Relaxed structures: Sc4TiAs5

One point defect at a time was put into Sc4TiAs5: Sc vacancy; As vacancy (next to 4 Sc and 2 Ti); As vacancy (next to 5 Sc and 1 Ti). The perfect cell has 40 atoms. Its lattice was held, and the atoms relaxed.

Sc4TiAs5 (I4/m), relaxed in PBEsol:
{"group": "I4/m", "cell": {"a": 8.446, "c": 5.35}, "sites": [["As", "2b", 0, 0, 0.5], ["As", "8h", 0.0986, 0.7075, 0], ["Sc", "8h", 0.0968, 0.6992, 0.5], ["Ti", "2a", 0, 0, 0]]}

Sc4TiAs5 (I4/m), relaxed in r2SCAN+rVV10:
{"group": "I4/m", "cell": {"a": 8.516, "c": 5.394}, "sites": [["As", "2b", 0, 0, 0.5], ["As", "8h", 0.0982, 0.7074, 0], ["Sc", "8h", 0.0971, 0.6995, 0.5], ["Ti", "2a", 0, 0, 0]]}

A neutral Sc vacancy in Sc4TiAs5 (I4/m), 40-atom cell, relaxed in r2SCAN:
39
Lattice="0 -8.5436 5.4116 -8.5436 0 5.4116 0 -8.5436 -5.4116" pbc="T T T"
Sc -0.837 -11.108 -2.708
As 0.001 -8.539 -2.707
Sc -2.59 -7.704 -2.69
Sc -1.709 -13.657 0
As -4.271 -12.807 0
As -0.84 -11.043 0
Sc -3.466 -10.22 0
As -6.05 -9.351 0
Ti -8.487 -8.509 0
Ti -0.013 -8.53 0
As -2.457 -7.716 0
Sc -1.73 -5.119 0
As -4.289 -4.32 0
As -0.837 -2.499 0
As -5.104 -15.295 2.737
As -1.778 -13.649 2.71
As -6.769 -11.974 2.712
Sc -0.837 -11.108 2.708
As -3.437 -10.318 2.706
Sc -5.965 -9.346 2.687
As 0.001 -8.539 2.707
Sc -2.59 -7.704 2.69
As -5.104 -6.751 2.675
Sc -7.689 -5.979 2.685
As -1.778 -5.106 2.702
Ti -4.293 -4.326 2.657
As -6.769 -3.431 2.7
As -3.437 -1.774 2.706
Ti -4.293 -12.87 2.755
As -7.702 -14.613 5.412
Sc -6.827 -12.012 5.412
Sc -3.443 -10.265 5.412
As -6.043 -9.386 5.412
As -2.491 -7.718 5.412
Sc -5.102 -6.831 5.412
As -7.714 -6.041 5.412
Sc -6.836 -3.421 5.412
Sc -5.965 -9.346 8.136
Sc -7.689 -5.979 8.138

A neutral Sc vacancy in Sc4TiAs5 (I4/m), 40-atom cell, relaxed in PBEsol:
39
Lattice="0 -8.4464 5.3503 -8.4464 0 5.3503 0 -8.4464 -5.3503" pbc="T T T"
Sc -0.822 -10.985 -2.676
As -0.003 -8.441 -2.674
Sc -2.559 -7.622 -2.662
Sc -1.671 -13.505 0
As -4.212 -12.666 0
As -0.836 -10.917 0
Sc -3.426 -10.104 0
As -5.966 -9.206 0
Ti -8.402 -8.422 0
Ti -0.02 -8.431 0
As -2.474 -7.607 0
Sc -1.701 -5.053 0
As -4.254 -4.316 0
As -0.83 -2.469 0
As -5.052 -6.678 2.614
Ti -4.239 -4.264 2.636
As -5.052 -15.124 2.737
As -1.754 -13.5 2.676
Ti -4.239 -12.71 2.714
As -6.692 -11.831 2.678
Sc -0.822 -10.985 2.676
As -3.396 -10.204 2.678
Sc -5.899 -9.24 2.66
As -0.003 -8.441 2.674
Sc -2.559 -7.622 2.662
Sc -7.612 -5.905 2.66
As -1.754 -5.054 2.674
As -6.692 -3.384 2.672
As -3.396 -1.758 2.673
As -7.56 -14.458 5.35
Sc -6.756 -11.874 5.35
Sc -3.414 -10.161 5.35
As -5.981 -9.278 5.35
As -2.469 -7.634 5.35
Sc -5.041 -6.757 5.35
As -7.616 -5.964 5.35
Sc -6.753 -3.376 5.35
Sc -5.899 -9.24 8.041
Sc -7.612 -5.905 8.04

A neutral Sc vacancy in Sc4TiAs5 (I4/m), 40-atom cell, relaxed in r2SCAN+rVV10:
39
Lattice="0 -8.5161 5.3945 -8.5161 0 5.3945 0 -8.5161 -5.3945" pbc="T T T"
Sc -0.833 -11.073 -2.699
As 0 -8.511 -2.698
Sc -2.582 -7.68 -2.682
Sc -1.698 -13.615 0
As -4.255 -12.767 0
As -0.838 -11.007 0
Sc -3.455 -10.186 0
As -6.027 -9.311 0
Ti -8.462 -8.484 0
Ti -0.016 -8.501 0
As -2.46 -7.687 0
Sc -1.723 -5.101 0
As -4.279 -4.317 0
As -0.834 -2.491 0
As -5.088 -15.247 2.736
As -1.771 -13.607 2.7
Ti -4.278 -12.827 2.744
As -6.747 -11.934 2.702
Sc -0.833 -11.073 2.699
As -3.426 -10.285 2.698
Sc -5.946 -9.315 2.679
As 0 -8.511 2.698
Sc -2.582 -7.68 2.682
As -5.088 -6.731 2.659
Sc -7.666 -5.958 2.678
As -1.771 -5.091 2.694
Ti -4.278 -4.311 2.651
As -6.747 -3.418 2.692
As -3.426 -1.769 2.697
As -7.665 -14.568 5.394
Sc -6.806 -11.973 5.394
Sc -3.435 -10.236 5.394
As -6.025 -9.356 5.394
As -2.485 -7.694 5.394
Sc -5.085 -6.81 5.394
As -7.687 -6.019 5.394
Sc -6.812 -3.407 5.394
Sc -5.946 -9.315 8.11
Sc -7.666 -5.958 8.111

A neutral As vacancy (next to 4 Sc and 2 Ti) in Sc4TiAs5 (I4/m), 40-atom cell, relaxed in r2SCAN:
{"group": "I4/m", "cell": {"a": 12.082, "c": 10.823}, "sites": [["As", "2b", 0, 0, 0.5], ["As", "4d", 0, 0.5, 0.25], ["As", "8h", 0.097, 0.3031, 0], ["As", "8h", 0.0983, 0.3053, 0.5], ["As", "16i", 0.0961, 0.8063, 0.2484], ["Sc", "8h", 0.1015, 0.7996, 0.5], ["Sc", "8h", 0.1034, 0.7975, 0], ["Sc", "16i", 0.1014, 0.3004, 0.249], ["Ti", "4c", 0, 0.5, 0], ["Ti", "4e", 0, 0, 0.2698]]}

A neutral As vacancy (next to 4 Sc and 2 Ti) in Sc4TiAs5 (I4/m), 40-atom cell, relaxed in PBEsol:
{"group": "I4/m", "cell": {"a": 11.945, "c": 10.701}, "sites": [["As", "2b", 0, 0, 0.5], ["As", "4d", 0, 0.5, 0.25], ["As", "8h", 0.0967, 0.3033, 0], ["As", "8h", 0.0988, 0.3052, 0.5], ["As", "16i", 0.096, 0.8059, 0.2486], ["Sc", "8h", 0.1015, 0.7996, 0.5], ["Sc", "8h", 0.1032, 0.799, 0], ["Sc", "16i", 0.1018, 0.3004, 0.2492], ["Ti", "4c", 0, 0.5, 0], ["Ti", "4e", 0, 0, 0.2689]]}

A neutral As vacancy (next to 4 Sc and 2 Ti) in Sc4TiAs5 (I4/m), 40-atom cell, relaxed in r2SCAN+rVV10:
{"group": "I4/m", "cell": {"a": 12.044, "c": 10.789}, "sites": [["As", "2b", 0, 0, 0.5], ["As", "4d", 0, 0.5, 0.25], ["As", "8h", 0.097, 0.3032, 0], ["As", "8h", 0.0986, 0.3053, 0.5], ["As", "16i", 0.0961, 0.8062, 0.2485], ["Sc", "8h", 0.1015, 0.7996, 0.5], ["Sc", "8h", 0.1032, 0.7983, 0], ["Sc", "16i", 0.1015, 0.3004, 0.2491], ["Ti", "4c", 0, 0.5, 0], ["Ti", "4e", 0, 0, 0.2692]]}

A neutral As vacancy (next to 5 Sc and 1 Ti) in Sc4TiAs5 (I4/m), 40-atom cell, relaxed in r2SCAN:
39
Lattice="0 -8.5436 5.4116 -8.5436 0 5.4116 0 -8.5436 -5.4116" pbc="T T T"
Sc -2.574 -7.714 -2.753
Sc -0.833 -11.099 -2.695
As -0.015 -8.541 -2.674
Sc -1.71 -13.637 0
As -4.271 -12.806 0
As -0.858 -11.012 0
Sc -3.474 -10.291 0
As -6.036 -9.378 0
Sc -5.204 -6.811 0
Sc -1.689 -5.033 0
As -4.266 -4.288 0
As -0.83 -2.507 0
As -5.1 -15.32 2.72
As -1.778 -13.669 2.722
Ti -4.274 -12.824 2.735
As -6.773 -11.979 2.706
Sc -0.833 -11.099 2.695
As -3.429 -10.299 2.695
Sc -5.97 -9.37 2.687
As -0.015 -8.541 2.674
As -5.1 -6.776 2.691
Sc -7.727 -5.981 2.718
As -1.778 -5.125 2.689
Ti -4.274 -4.28 2.677
As -6.773 -3.435 2.705
As -3.429 -1.756 2.717
Sc -2.574 -7.714 2.753
As -7.721 -14.577 5.412
Sc -6.849 -11.987 5.412
Sc -3.426 -10.258 5.412
As -6.007 -9.394 5.412
Ti -8.373 -8.601 5.412
As -2.504 -7.704 5.412
Sc -5.104 -6.821 5.412
As -7.73 -6.064 5.412
Sc -6.836 -3.449 5.412
Ti -8.541 -0.007 5.412
Sc -5.97 -9.37 8.136
Sc -7.727 -5.981 8.105

A neutral As vacancy (next to 5 Sc and 1 Ti) in Sc4TiAs5 (I4/m), 40-atom cell, relaxed in PBEsol:
39
Lattice="0 -8.4464 5.3503 -8.4464 0 5.3503 0 -8.4464 -5.3503" pbc="T T T"
Sc -0.819 -10.976 -2.666
Sc -2.549 -7.627 -2.71
As -0.013 -8.444 -2.649
Sc -1.687 -13.479 0
As -4.22 -12.654 0
As -0.851 -10.887 0
Sc -3.434 -10.157 0
As -5.973 -9.276 0
Sc -5.133 -6.74 0
Sc -1.675 -4.988 0
As -4.221 -4.236 0
As -0.824 -2.483 0
Ti -0.002 -0.008 0
As -0.013 -8.444 2.649
Ti -4.224 -4.234 2.649
As -5.049 -15.145 2.687
As -1.756 -13.513 2.688
Ti -4.224 -12.68 2.701
As -6.695 -11.839 2.676
Sc -0.819 -10.976 2.666
As -3.387 -10.186 2.667
Sc -5.898 -9.26 2.658
Sc -2.549 -7.627 2.71
As -5.049 -6.698 2.663
Sc -7.642 -5.909 2.686
As -1.756 -5.067 2.662
As -6.695 -3.393 2.675
As -3.387 -1.74 2.684
As -7.628 -14.413 5.35
Sc -6.775 -11.852 5.35
Sc -3.387 -10.137 5.35
As -5.937 -9.29 5.35
Ti -8.284 -8.5 5.35
As -2.475 -7.612 5.35
Sc -5.042 -6.744 5.35
As -7.637 -5.992 5.35
Sc -6.761 -3.415 5.35
Sc -5.898 -9.26 8.043
Sc -7.642 -5.909 8.015

A neutral As vacancy (next to 5 Sc and 1 Ti) in Sc4TiAs5 (I4/m), 40-atom cell, relaxed in r2SCAN+rVV10:
39
Lattice="0 -8.5161 5.3945 -8.5161 0 5.3945 0 -8.5161 -5.3945" pbc="T T T"
Sc -0.83 -11.065 -2.688
As -0.015 -8.514 -2.667
Sc -2.566 -7.689 -2.737
Sc -1.704 -13.594 0
As -4.256 -12.761 0
As -0.855 -10.978 0
Sc -3.46 -10.248 0
As -6.018 -9.349 0
Sc -5.179 -6.792 0
Sc -1.686 -5.027 0
As -4.253 -4.273 0
As -0.829 -2.502 0
Ti 0 -0.007 0
As -5.084 -15.27 2.711
As -1.772 -13.625 2.713
Ti -4.26 -12.783 2.724
As -6.751 -11.94 2.698
Sc -0.83 -11.065 2.688
As -3.418 -10.267 2.687
Sc -5.951 -9.339 2.679
As -0.015 -8.514 2.667
Sc -2.566 -7.689 2.737
As -5.084 -6.754 2.684
Sc -7.702 -5.961 2.708
As -1.772 -5.109 2.682
Ti -4.26 -4.267 2.671
As -6.751 -3.424 2.697
As -3.418 -1.751 2.707
As -7.693 -14.532 5.394
Sc -6.828 -11.949 5.394
Sc -3.415 -10.223 5.394
As -5.99 -9.364 5.394
Ti -8.354 -8.57 5.394
As -2.496 -7.678 5.394
Sc -5.085 -6.799 5.394
As -7.703 -6.044 5.394
Sc -6.814 -3.439 5.394
Sc -5.951 -9.339 8.11
Sc -7.702 -5.961 8.081
